Relaxed structures from a DFT study of Zr on Al's site in AlSb (F-43m)

They can include metastable forms and reference structures, such as a clean host or a free molecule. Learned potentials proposed many of the starting structures, and made any amorphous part.

A periodic cell (Al26Sb27Zr, charge +1), relaxed in DD-RSH-CAM:
54
Lattice="9.2372 0 -9.2372 0 9.2372 -9.2372 9.2372 9.2372 0" pbc="T T T"
Sb 10.773 10.803 -16.946
Sb 13.835 13.838 -16.931
Sb 16.813 16.838 -16.802
Sb 13.85 10.79 -13.862
Sb 10.782 13.838 -13.878
Sb 13.856 16.934 -13.855
Sb 10.778 7.714 -13.846
Sb 7.707 10.79 -13.838
Sb 16.93 13.845 -13.838
Al 6.166 6.165 -12.305
Al 12.324 6.17 -12.318
Al 9.238 9.242 -12.304
Al 15.381 9.243 -12.331
Al 12.313 12.316 -12.313
Sb 10.912 16.837 -10.892
Sb 10.779 4.644 -10.776
Sb 7.7 7.704 -10.774
Sb 13.852 7.715 -10.774
Sb 4.639 10.791 -10.769
Sb 10.779 10.785 -10.776
Sb 16.913 10.842 -10.792
Sb 13.871 13.842 -10.778
Sb 7.707 13.862 -10.768
Zr 9.21 18.313 -9.263
Al 6.146 3.104 -9.198
Al 3.132 6.121 -9.201
Al 9.238 6.17 -9.235
Al 6.17 9.241 -9.236
Al 12.307 9.242 -9.235
Al 9.239 12.309 -9.235
Sb 7.7 4.643 -7.692
Sb 4.63 7.714 -7.692
Sb 10.777 7.704 -7.697
Sb 7.697 10.785 -7.695
Sb 13.838 10.79 -7.7
Sb 10.771 13.858 -7.702
Al 3.078 3.095 -6.154
Al 9.213 3.089 -6.157
Al 12.31 6.164 -6.165
Al 3.084 9.238 -6.153
Al 9.239 9.242 -6.167
Al 6.162 12.316 -6.16
Al 6.117 0.06 -6.112
Al 0.031 6.121 -6.106
Al 6.158 6.169 -6.148
Sb 4.62 4.629 -4.616
Sb 7.702 7.715 -4.619
Sb 10.77 10.788 -4.63
Al 3.124 0.059 -3.118
Al 0.032 3.104 -3.088
Al 6.163 3.097 -3.077
Al 9.219 6.121 -3.126
Al 3.083 3.092 -0.03
Al 6.11 6.121 -0.022

A periodic cell (Al26Sb27Zr, charge -1, net moment 2 μB), relaxed in DD-RSH-CAM:
54
Lattice="9.2372 0 -9.2372 0 9.2372 -9.2372 9.2372 9.2372 0" pbc="T T T"
Al 12.207 12.206 -18.406
Al 15.357 15.357 -18.296
Sb 10.514 10.551 -17.207
Sb 13.786 13.773 -16.913
Sb 17.007 17.013 -16.941
Al 12.195 9.342 -15.524
Al 9.313 12.205 -15.514
Al 9.222 6.178 -15.389
Al 6.191 9.23 -15.384
Al 15.412 12.324 -15.365
Al 12.339 15.401 -15.375
Sb 10.801 7.732 -13.868
Sb 13.806 10.769 -13.911
Sb 10.798 13.775 -13.931
Sb 7.721 10.816 -13.849
Sb 16.965 13.854 -13.825
Sb 13.88 16.946 -13.836
Al 9.423 15.362 -12.354
Al 9.248 3.079 -12.257
Al 6.183 6.16 -12.297
Al 12.352 6.216 -12.293
Al 3.097 9.231 -12.287
Al 9.252 9.252 -12.317
Al 15.433 9.471 -12.283
Al 12.349 12.324 -12.309
Al 6.188 12.359 -12.294
Sb 10.825 4.647 -10.755
Sb 7.72 7.716 -10.761
Sb 4.634 10.816 -10.758
Sb 10.8 10.789 -10.76
Sb 13.889 13.853 -10.755
Sb 13.918 7.757 -10.73
Sb 7.748 13.899 -10.731
Sb 10.776 17.019 -10.706
Sb 17.133 10.763 -10.583
Al 3.09 6.179 -9.26
Al 6.219 3.079 -9.235
Al 9.258 6.166 -9.22
Al 6.164 9.251 -9.227
Al 12.357 9.279 -9.19
Al 9.286 12.335 -9.194
Sb 7.723 4.645 -7.656
Sb 4.613 7.732 -7.679
Sb 10.802 7.719 -7.677
Sb 7.721 10.788 -7.678
Sb 13.899 10.817 -7.661
Sb 10.811 13.894 -7.67
Al 3.113 3.114 -6.129
Al 6.186 6.214 -6.128
Al 9.29 9.279 -6.121
Sb 4.652 4.67 -4.59
Sb 7.748 7.756 -4.561
Sb 10.819 10.816 -4.579
Zr 7.876 7.852 -1.363

A periodic cell (Al26Sb27Zr, charge -2, net moment 3 μB), relaxed in DD-RSH-CAM:
54
Lattice="9.2372 0 -9.2372 0 9.2372 -9.2372 9.2372 9.2372 0" pbc="T T T"
Al 12.202 12.197 -18.414
Al 15.379 15.379 -18.262
Sb 10.507 10.537 -17.213
Sb 17.02 17.043 -16.95
Sb 13.789 13.768 -16.928
Al 12.199 9.34 -15.52
Al 9.305 12.197 -15.517
Al 9.206 6.198 -15.399
Al 6.191 9.216 -15.395
Al 15.41 12.321 -15.368
Al 12.337 15.386 -15.38
Sb 10.804 7.726 -13.862
Sb 7.711 10.809 -13.85
Sb 13.816 10.763 -13.902
Sb 10.788 13.771 -13.927
Sb 16.966 13.855 -13.829
Sb 13.872 16.942 -13.843
Al 6.178 6.158 -12.301
Al 12.362 6.224 -12.278
Al 3.084 9.217 -12.284
Al 9.258 9.258 -12.316
Al 15.454 9.489 -12.267
Al 12.349 12.322 -12.309
Al 6.196 12.363 -12.285
Al 9.459 15.383 -12.334
Al 9.231 3.067 -12.249
Sb 10.821 4.645 -10.763
Sb 7.72 7.716 -10.76
Sb 4.633 10.809 -10.768
Sb 13.886 13.855 -10.751
Sb 13.932 7.754 -10.732
Sb 10.804 10.79 -10.748
Sb 7.74 13.912 -10.74
Sb 10.764 17.051 -10.687
Sb 17.153 10.747 -10.561
Al 3.08 6.2 -9.271
Al 6.228 3.067 -9.248
Al 9.264 6.164 -9.216
Al 6.166 9.258 -9.221
Al 12.371 9.264 -9.194
Al 9.274 12.354 -9.207
Sb 7.717 4.644 -7.659
Sb 4.62 7.726 -7.675
Sb 10.806 7.723 -7.674
Sb 7.735 10.79 -7.675
Sb 13.896 10.823 -7.659
Sb 10.806 13.906 -7.672
Al 3.111 3.126 -6.13
Al 6.203 6.223 -6.116
Al 9.289 9.265 -6.108
Sb 4.657 4.675 -4.586
Sb 10.821 10.823 -4.58
Sb 7.751 7.754 -4.549
Zr 7.791 7.775 -1.45

A periodic cell (Al26Sb27Zr, net moment 1 μB), relaxed in DD-RSH-CAM:
54
Lattice="9.2372 0 -9.2372 0 9.2372 -9.2372 9.2372 9.2372 0" pbc="T T T"
Sb 10.789 10.83 -16.922
Sb 13.832 13.834 -16.93
Sb 16.807 16.831 -16.826
Al 9.238 6.133 -15.362
Al 12.314 9.253 -15.4
Sb 10.774 7.712 -13.861
Sb 7.703 10.788 -13.85
Sb 13.851 10.781 -13.862
Sb 10.78 13.835 -13.872
Sb 13.854 16.941 -13.854
Sb 16.932 13.846 -13.844
Al 9.239 15.358 -12.352
Al 9.251 3.105 -12.324
Al 6.162 6.161 -12.311
Al 12.319 6.177 -12.319
Al 9.238 9.243 -12.312
Al 15.391 9.256 -12.32
Al 12.318 12.313 -12.315
Sb 10.908 16.825 -10.892
Sb 10.783 4.641 -10.779
Sb 7.697 7.706 -10.776
Sb 13.859 7.712 -10.774
Sb 4.627 10.792 -10.773
Sb 10.778 10.784 -10.772
Sb 16.909 10.857 -10.812
Sb 13.876 13.837 -10.778
Sb 7.701 13.863 -10.77
Zr 9.222 18.337 -9.26
Al 6.158 3.097 -9.226
Al 12.313 3.089 -9.243
Al 3.129 6.122 -9.233
Al 15.346 6.118 -9.236
Al 9.239 6.168 -9.235
Al 6.161 9.245 -9.236
Al 12.319 9.245 -9.232
Al 9.242 12.322 -9.232
Sb 7.696 4.639 -7.691
Sb 4.621 7.71 -7.696
Sb 10.779 7.708 -7.694
Sb 7.702 10.784 -7.696
Sb 13.853 10.793 -7.696
Sb 10.778 13.868 -7.697
Al 3.08 3.092 -6.156
Al 9.23 3.089 -6.159
Al 6.162 6.176 -6.15
Al 12.312 6.159 -6.159
Al 9.241 9.244 -6.155
Al 6.158 12.316 -6.158
Al 6.13 0.029 -6.128
Sb 4.621 4.633 -4.616
Sb 7.706 7.711 -4.607
Sb 10.776 10.791 -4.62
Al 3.11 0.033 -3.105
Al 6.162 3.09 -3.078

A periodic cell (Al26Sb27Zr, charge -3, net moment 2 μB), relaxed in DD-RSH-CAM:
54
Lattice="9.2372 0 -9.2372 0 9.2372 -9.2372 9.2372 9.2372 0" pbc="T T T"
Al 12.209 12.201 -18.417
Al 15.343 15.425 -18.285
Sb 10.523 10.542 -17.199
Sb 17.041 17.056 -16.988
Sb 13.813 13.766 -16.934
Al 12.222 9.351 -15.498
Al 9.3 12.2 -15.514
Al 12.345 15.37 -15.383
Al 18.434 15.446 -15.413
Al 15.427 18.436 -15.424
Sb 10.801 7.724 -13.865
Sb 13.862 10.742 -13.859
Sb 7.696 10.803 -13.858
Sb 10.797 13.761 -13.918
Sb 16.97 13.861 -13.833
Sb 13.865 16.951 -13.848
Al 9.45 15.402 -12.366
Al 6.171 6.161 -12.307
Al 12.354 6.229 -12.264
Al 9.257 9.263 -12.319
Al 12.359 12.303 -12.303
Al 6.209 12.375 -12.272
Al 12.291 18.435 -12.28
Al 9.212 3.05 -12.246
Al 15.485 9.443 -12.217
Sb 10.811 4.633 -10.772
Sb 7.721 7.715 -10.759
Sb 4.627 10.803 -10.782
Sb 13.873 7.773 -10.708
Sb 10.801 10.788 -10.736
Sb 7.752 13.944 -10.744
Sb 13.88 13.861 -10.748
Sb 10.717 17.053 -10.672
Sb 17.21 10.744 -10.51
Al 6.227 3.046 -9.271
Al 12.3 15.446 -9.282
Al 9.265 6.154 -9.212
Al 6.164 9.263 -9.22
Al 12.361 9.259 -9.175
Al 9.265 12.367 -9.22
Sb 7.703 4.632 -7.67
Sb 4.618 7.722 -7.677
Sb 10.81 7.713 -7.667
Sb 7.749 10.787 -7.677
Sb 13.888 10.834 -7.658
Sb 10.806 13.906 -7.671
Al 3.119 3.136 -6.118
Al 6.216 6.23 -6.119
Al 9.304 9.252 -6.11
Al 6.182 12.306 -6.125
Sb 4.664 4.693 -4.575
Sb 7.783 7.757 -4.585
Sb 10.819 10.831 -4.584
Zr 7.751 7.775 -1.483

A periodic cell (Al26Sb27Zr, charge -2, net moment 1 μB), relaxed in DD-RSH-CAM:
54
Lattice="9.2372 0 -9.2372 0 9.2372 -9.2372 9.2372 9.2372 0" pbc="T T T"
Al 12.212 12.206 -18.409
Al 15.325 15.398 -18.316
Sb 10.526 10.549 -17.197
Sb 17.026 17.025 -16.986
Sb 13.809 13.762 -16.917
Al 12.218 9.356 -15.501
Al 9.307 12.204 -15.513
Al 9.207 6.198 -15.404
Al 15.421 12.306 -15.353
Al 12.347 15.378 -15.376
Al 15.425 18.443 -15.414
Sb 10.799 7.732 -13.869
Sb 13.859 10.736 -13.862
Sb 7.704 10.809 -13.859
Sb 10.805 13.758 -13.92
Sb 16.969 13.861 -13.828
Sb 13.871 16.951 -13.842
Al 9.417 15.385 -12.385
Al 9.229 3.064 -12.251
Al 6.176 6.163 -12.302
Al 12.344 6.224 -12.279
Al 9.25 9.259 -12.321
Al 12.365 12.304 -12.304
Al 6.199 12.371 -12.282
Al 12.304 18.444 -12.281
Al 15.48 9.424 -12.221
Sb 10.816 4.636 -10.764
Sb 7.721 7.715 -10.759
Sb 4.627 10.809 -10.773
Sb 10.798 10.789 -10.751
Sb 13.883 13.861 -10.75
Sb 13.854 7.774 -10.701
Sb 7.758 13.921 -10.732
Sb 10.721 17.026 -10.69
Sb 17.199 10.762 -10.521
Al 6.221 3.06 -9.257
Al 3.072 6.2 -9.274
Al 9.261 6.157 -9.216
Al 6.163 9.258 -9.227
Al 12.344 9.277 -9.169
Al 9.281 12.35 -9.204
Sb 7.71 4.634 -7.666
Sb 4.612 7.731 -7.681
Sb 10.809 7.706 -7.668
Sb 7.736 10.788 -7.681
Sb 13.891 10.829 -7.659
Sb 10.809 13.904 -7.67
Al 3.118 3.131 -6.121
Al 6.201 6.225 -6.131
Al 9.309 9.271 -6.127
Sb 4.659 4.69 -4.581
Sb 7.785 7.762 -4.608
Sb 10.821 10.826 -4.582
Zr 7.81 7.837 -1.422
